Relaxed structures: Sc4Pd3Zn

In Sc4Pd3Zn, every Pd atom was replaced by Li, Pt or Au. Each began in the structure of Sc4Pd3Zn, and the atoms and the lattice relaxed within its symmetry.

Sc4Pd3Zn (P4/mmm), relaxed in BEEF-vdW (VASP):
{"group": "P4/mmm", "cell": {"a": 3.358, "c": 13.139}, "sites": [["Pd", "1c", 0.5, 0.5, 0], ["Pd", "2h", 0.5, 0.5, 0.2492], ["Sc", "2g", 0, 0, 0.1245], ["Sc", "2g", 0, 0, 0.3733], ["Zn", "1d", 0.5, 0.5, 0.5]]}

Sc4Pd3Zn (P4/mmm), relaxed in r2SCAN (GPAW):
{"group": "P4/mmm", "cell": {"a": 3.323, "c": 13.065}, "sites": [["Pd", "1c", 0.5, 0.5, 0], ["Pd", "2h", 0.5, 0.5, 0.2492], ["Sc", "2g", 0, 0, 0.1243], ["Sc", "2g", 0, 0, 0.3727], ["Zn", "1d", 0.5, 0.5, 0.5]]}

Sc4Pd3Zn (P4/mmm), relaxed in optB88-vdW (SIESTA):
{"group": "P4/mmm", "cell": {"a": 3.329, "c": 12.977}, "sites": [["Pd", "1c", 0.5, 0.5, 0], ["Pd", "2h", 0.5, 0.5, 0.2515], ["Sc", "2g", 0, 0, 0.1249], ["Sc", "2g", 0, 0, 0.374], ["Zn", "1d", 0.5, 0.5, 0.5]]}

Sc4Li3Zn (P4/mmm), relaxed in r2SCAN (GPAW):
{"group": "P4/mmm", "cell": {"a": 3.416, "c": 14.113}, "sites": [["Li", "1c", 0.5, 0.5, 0], ["Li", "2h", 0.5, 0.5, 0.2565], ["Sc", "2g", 0, 0, 0.1268], ["Sc", "2g", 0, 0, 0.3867], ["Zn", "1d", 0.5, 0.5, 0.5]]}

Sc4Li3Zn (P4/mmm), relaxed in optB88-vdW (SIESTA):
{"group": "P4/mmm", "cell": {"a": 3.413, "c": 13.726}, "sites": [["Li", "1c", 0.5, 0.5, 0], ["Li", "2h", 0.5, 0.5, 0.2559], ["Sc", "2g", 0, 0, 0.1274], ["Sc", "2g", 0, 0, 0.3842], ["Zn", "1d", 0.5, 0.5, 0.5]]}

Sc4Pt3Zn (P4/mmm), relaxed in optB88-vdW (SIESTA):
{"group": "P4/mmm", "cell": {"a": 3.342, "c": 12.818}, "sites": [["Pt", "1c", 0.5, 0.5, 0], ["Pt", "2h", 0.5, 0.5, 0.251], ["Sc", "2g", 0, 0, 0.1245], ["Sc", "2g", 0, 0, 0.3727], ["Zn", "1d", 0.5, 0.5, 0.5]]}

Sc4Au3Zn (P4/mmm), relaxed in BEEF-vdW (VASP):
{"group": "P4/mmm", "cell": {"a": 3.413, "c": 13.572}, "sites": [["Au", "1c", 0.5, 0.5, 0], ["Au", "2h", 0.5, 0.5, 0.2561], ["Sc", "2g", 0, 0, 0.1272], ["Sc", "2g", 0, 0, 0.3793], ["Zn", "1d", 0.5, 0.5, 0.5]]}

Sc4Au3Zn (P4/mmm), relaxed in r2SCAN (GPAW):
{"group": "P4/mmm", "cell": {"a": 3.377, "c": 13.461}, "sites": [["Au", "1c", 0.5, 0.5, 0], ["Au", "2h", 0.5, 0.5, 0.2562], ["Sc", "2g", 0, 0, 0.1268], ["Sc", "2g", 0, 0, 0.3782], ["Zn", "1d", 0.5, 0.5, 0.5]]}

Sc4Au3Zn (P4/mmm), relaxed in optB88-vdW (SIESTA):
{"group": "P4/mmm", "cell": {"a": 3.372, "c": 13.338}, "sites": [["Au", "1c", 0.5, 0.5, 0], ["Au", "2h", 0.5, 0.5, 0.2565], ["Sc", "2g", 0, 0, 0.1271], ["Sc", "2g", 0, 0, 0.3796], ["Zn", "1d", 0.5, 0.5, 0.5]]}

Sc4Li3Zn (P4/mmm), held on the lattice of Sc4Pd3Zn, relaxed in PBEsol (VASP):
{"group": "P4/mmm", "cell": {"a": 3.298, "c": 12.903}, "sites": [["Li", "1c", 0.5, 0.5, 0], ["Li", "2h", 0.5, 0.5, 0.2543], ["Sc", "2g", 0, 0, 0.1264], ["Sc", "2g", 0, 0, 0.3803], ["Zn", "1d", 0.5, 0.5, 0.5]]}

Sc4Li3Zn (P4/mmm), held on the lattice of Sc4Pd3Zn, relaxed in r2SCAN (GPAW):
{"group": "P4/mmm", "cell": {"a": 3.324, "c": 13.063}, "sites": [["Li", "1c", 0.5, 0.5, 0], ["Li", "2h", 0.5, 0.5, 0.2548], ["Sc", "2g", 0, 0, 0.1266], ["Sc", "2g", 0, 0, 0.3807], ["Zn", "1d", 0.5, 0.5, 0.5]]}

Sc4Li3Zn (P4/mmm), held on the lattice of Sc4Pd3Zn, relaxed in optB88-vdW (SIESTA):
{"group": "P4/mmm", "cell": {"a": 3.329, "c": 12.976}, "sites": [["Li", "1c", 0.5, 0.5, 0], ["Li", "2h", 0.5, 0.5, 0.2542], ["Sc", "2g", 0, 0, 0.1266], ["Sc", "2g", 0, 0, 0.3798], ["Zn", "1d", 0.5, 0.5, 0.5]]}
